Relaxed structures: Co4HfZrSi4

In Co4HfZrSi4, every Zr atom was replaced by Ti, Nb or Ta. Each began in the structure of Co4HfZrSi4, and the atoms and the lattice relaxed within its symmetry.

Co4HfZrSi4 (Cmmm), relaxed in r2SCAN (our DFT code):
{"group": "Cmmm", "cell": {"a": 5.246, "b": 9.573, "c": 5.246}, "sites": [["Co", "8m", 0.25, 0.25, 0.2495], ["Hf", "2a", 0, 0, 0], ["Si", "4i", 0, 0.3779, 0], ["Si", "4j", 0, 0.1225, 0.5], ["Zr", "2c", 0, 0.5, 0.5]]}

Co4HfZrSi4 (Cmmm), relaxed in LDA (GPAW):
{"group": "Cmmm", "cell": {"a": 5.199, "b": 9.483, "c": 5.199}, "sites": [["Co", "8m", 0.25, 0.25, 0.2495], ["Hf", "2a", 0, 0, 0], ["Si", "4i", 0, 0.3782, 0], ["Si", "4j", 0, 0.1221, 0.5], ["Zr", "2c", 0, 0.5, 0.5]]}

Co4HfZrSi4 (Cmmm), relaxed in r2SCAN+rVV10 (our DFT code):
{"group": "Cmmm", "cell": {"a": 5.235, "b": 9.554, "c": 5.234}, "sites": [["Co", "8m", 0.25, 0.25, 0.2495], ["Hf", "2a", 0, 0, 0], ["Si", "4i", 0, 0.378, 0], ["Si", "4j", 0, 0.1224, 0.5], ["Zr", "2c", 0, 0.5, 0.5]]}

Co4HfZrSi4 (Cmmm), relaxed in mBEEF (VASP):
{"group": "Cmmm", "cell": {"a": 5.218, "b": 9.477, "c": 5.216}, "sites": [["Co", "8m", 0.25, 0.25, 0.2494], ["Hf", "2a", 0, 0, 0], ["Si", "4i", 0, 0.3782, 0], ["Si", "4j", 0, 0.1222, 0.5], ["Zr", "2c", 0, 0.5, 0.5]]}

Co4HfZrSi4 (Cmmm), relaxed in HSE06 (our DFT code):
{"group": "Cmmm", "cell": {"a": 5.237, "b": 9.51, "c": 5.236}, "sites": [["Co", "8m", 0.25, 0.25, 0.2496], ["Hf", "2a", 0, 0, 0], ["Si", "4i", 0, 0.3765, 0], ["Si", "4j", 0, 0.1239, 0.5], ["Zr", "2c", 0, 0.5, 0.5]]}

Co4HfTiSi4 (Cmmm), relaxed in r2SCAN (our DFT code):
{"group": "Cmmm", "cell": {"a": 5.183, "b": 9.549, "c": 5.184}, "sites": [["Co", "8m", 0.25, 0.25, 0.251], ["Hf", "2a", 0, 0, 0], ["Si", "4i", 0, 0.3789, 0], ["Si", "4j", 0, 0.1207, 0.5], ["Ti", "2c", 0, 0.5, 0.5]]}

Co4HfTiSi4 (Cmmm), relaxed in PBEsol (our DFT code):
{"group": "Cmmm", "cell": {"a": 5.167, "b": 9.541, "c": 5.167}, "sites": [["Co", "8m", 0.25, 0.25, 0.251], ["Hf", "2a", 0, 0, 0], ["Si", "4i", 0, 0.3793, 0], ["Si", "4j", 0, 0.1203, 0.5], ["Ti", "2c", 0, 0.5, 0.5]]}

Co4HfTiSi4 (Cmmm), relaxed in r2SCAN+rVV10 (our DFT code):
{"group": "Cmmm", "cell": {"a": 5.172, "b": 9.531, "c": 5.172}, "sites": [["Co", "8m", 0.25, 0.25, 0.251], ["Hf", "2a", 0, 0, 0], ["Si", "4i", 0, 0.379, 0], ["Si", "4j", 0, 0.1206, 0.5], ["Ti", "2c", 0, 0.5, 0.5]]}

Co4HfTiSi4 (Cmmm), relaxed in HSE06 (our DFT code):
{"group": "Cmmm", "cell": {"a": 5.177, "b": 9.466, "c": 5.176}, "sites": [["Co", "8m", 0.25, 0.25, 0.251], ["Hf", "2a", 0, 0, 0], ["Si", "4i", 0, 0.3775, 0], ["Si", "4j", 0, 0.1223, 0.5], ["Ti", "2c", 0, 0.5, 0.5]]}

Co4HfNbSi4 (Cmmm), relaxed in r2SCAN (our DFT code):
{"group": "Cmmm", "cell": {"a": 5.162, "b": 9.618, "c": 5.163}, "sites": [["Co", "8m", 0.25, 0.25, 0.2515], ["Hf", "2a", 0, 0, 0], ["Nb", "2c", 0, 0.5, 0.5], ["Si", "4i", 0, 0.379, 0], ["Si", "4j", 0, 0.1202, 0.5]]}

Co4HfNbSi4 (Cmmm), relaxed in PBEsol (our DFT code):
{"group": "Cmmm", "cell": {"a": 5.149, "b": 9.6, "c": 5.149}, "sites": [["Co", "8m", 0.25, 0.25, 0.2516], ["Hf", "2a", 0, 0, 0], ["Nb", "2c", 0, 0.5, 0.5], ["Si", "4i", 0, 0.3793, 0], ["Si", "4j", 0, 0.1198, 0.5]]}

Co4HfNbSi4 (Cmmm), relaxed in r2SCAN+rVV10 (our DFT code):
{"group": "Cmmm", "cell": {"a": 5.151, "b": 9.599, "c": 5.152}, "sites": [["Co", "8m", 0.25, 0.25, 0.2515], ["Hf", "2a", 0, 0, 0], ["Nb", "2c", 0, 0.5, 0.5], ["Si", "4i", 0, 0.3791, 0], ["Si", "4j", 0, 0.1201, 0.5]]}

Co4HfNbSi4 (Cmmm), relaxed in HSE06 (our DFT code):
{"group": "Cmmm", "cell": {"a": 5.148, "b": 9.555, "c": 5.152}, "sites": [["Co", "8m", 0.25, 0.25, 0.2514], ["Hf", "2a", 0, 0, 0], ["Nb", "2c", 0, 0.5, 0.5], ["Si", "4i", 0, 0.3777, 0], ["Si", "4j", 0, 0.1218, 0.5]]}

Co4HfTaSi4 (Cmmm), relaxed in r2SCAN (our DFT code):
{"group": "Cmmm", "cell": {"a": 5.154, "b": 9.595, "c": 5.154}, "sites": [["Co", "8m", 0.25, 0.25, 0.2519], ["Hf", "2a", 0, 0, 0], ["Si", "4i", 0, 0.3793, 0], ["Si", "4j", 0, 0.1197, 0.5], ["Ta", "2c", 0, 0.5, 0.5]]}

Co4HfTaSi4 (Cmmm), relaxed in PBEsol (our DFT code):
{"group": "Cmmm", "cell": {"a": 5.144, "b": 9.577, "c": 5.144}, "sites": [["Co", "8m", 0.25, 0.25, 0.2519], ["Hf", "2a", 0, 0, 0], ["Si", "4i", 0, 0.3795, 0], ["Si", "4j", 0, 0.1194, 0.5], ["Ta", "2c", 0, 0.5, 0.5]]}

Co4HfTaSi4 (Cmmm), relaxed in LDA (GPAW):
{"group": "Cmmm", "cell": {"a": 5.117, "b": 9.509, "c": 5.117}, "sites": [["Co", "8m", 0.25, 0.25, 0.2519], ["Hf", "2a", 0, 0, 0], ["Si", "4i", 0, 0.3794, 0], ["Si", "4j", 0, 0.1195, 0.5], ["Ta", "2c", 0, 0.5, 0.5]]}

Co4HfTaSi4 (Cmmm), relaxed in r2SCAN+rVV10 (our DFT code):
{"group": "Cmmm", "cell": {"a": 5.142, "b": 9.576, "c": 5.143}, "sites": [["Co", "8m", 0.25, 0.25, 0.2519], ["Hf", "2a", 0, 0, 0], ["Si", "4i", 0, 0.3793, 0], ["Si", "4j", 0, 0.1196, 0.5], ["Ta", "2c", 0, 0.5, 0.5]]}

Co4HfTaSi4 (Cmmm), relaxed in mBEEF (VASP):
{"group": "Cmmm", "cell": {"a": 5.124, "b": 9.493, "c": 5.125}, "sites": [["Co", "8m", 0.25, 0.25, 0.2517], ["Hf", "2a", 0, 0, 0], ["Si", "4i", 0, 0.3795, 0], ["Si", "4j", 0, 0.1196, 0.5], ["Ta", "2c", 0, 0.5, 0.5]]}

Co4HfTaSi4 (Cmmm), relaxed in HSE06 (our DFT code):
{"group": "Cmmm", "cell": {"a": 5.146, "b": 9.533, "c": 5.149}, "sites": [["Co", "8m", 0.25, 0.25, 0.2518], ["Hf", "2a", 0, 0, 0], ["Si", "4i", 0, 0.3779, 0], ["Si", "4j", 0, 0.1212, 0.5], ["Ta", "2c", 0, 0.5, 0.5]]}

Co4HfNbSi4 (Cmmm), held on the lattice of Co4HfZrSi4, relaxed in r2SCAN (our DFT code):
{"group": "Cmmm", "cell": {"a": 5.246, "b": 9.574, "c": 5.246}, "sites": [["Co", "8m", 0.25, 0.25, 0.2515], ["Hf", "2a", 0, 0, 0], ["Nb", "2c", 0, 0.5, 0.5], ["Si", "4i", 0, 0.3781, 0], ["Si", "4j", 0, 0.1213, 0.5]]}

Co4HfNbSi4 (Cmmm), held on the lattice of Co4HfZrSi4, relaxed in PBEsol (our DFT code):
{"group": "Cmmm", "cell": {"a": 5.228, "b": 9.558, "c": 5.227}, "sites": [["Co", "8m", 0.25, 0.25, 0.2516], ["Hf", "2a", 0, 0, 0], ["Nb", "2c", 0, 0.5, 0.5], ["Si", "4i", 0, 0.3783, 0], ["Si", "4j", 0, 0.1209, 0.5]]}

Co4HfNbSi4 (Cmmm), held on the lattice of Co4HfZrSi4, relaxed in r2SCAN+rVV10 (our DFT code):
{"group": "Cmmm", "cell": {"a": 5.235, "b": 9.554, "c": 5.234}, "sites": [["Co", "8m", 0.25, 0.25, 0.2515], ["Hf", "2a", 0, 0, 0], ["Nb", "2c", 0, 0.5, 0.5], ["Si", "4i", 0, 0.3781, 0], ["Si", "4j", 0, 0.1212, 0.5]]}

Co4HfNbSi4 (Cmmm), held on the lattice of Co4HfZrSi4, relaxed in HSE06 (our DFT code):
{"group": "Cmmm", "cell": {"a": 5.237, "b": 9.509, "c": 5.237}, "sites": [["Co", "8m", 0.25, 0.25, 0.2514], ["Hf", "2a", 0, 0, 0], ["Nb", "2c", 0, 0.5, 0.5], ["Si", "4i", 0, 0.3767, 0], ["Si", "4j", 0, 0.1229, 0.5]]}
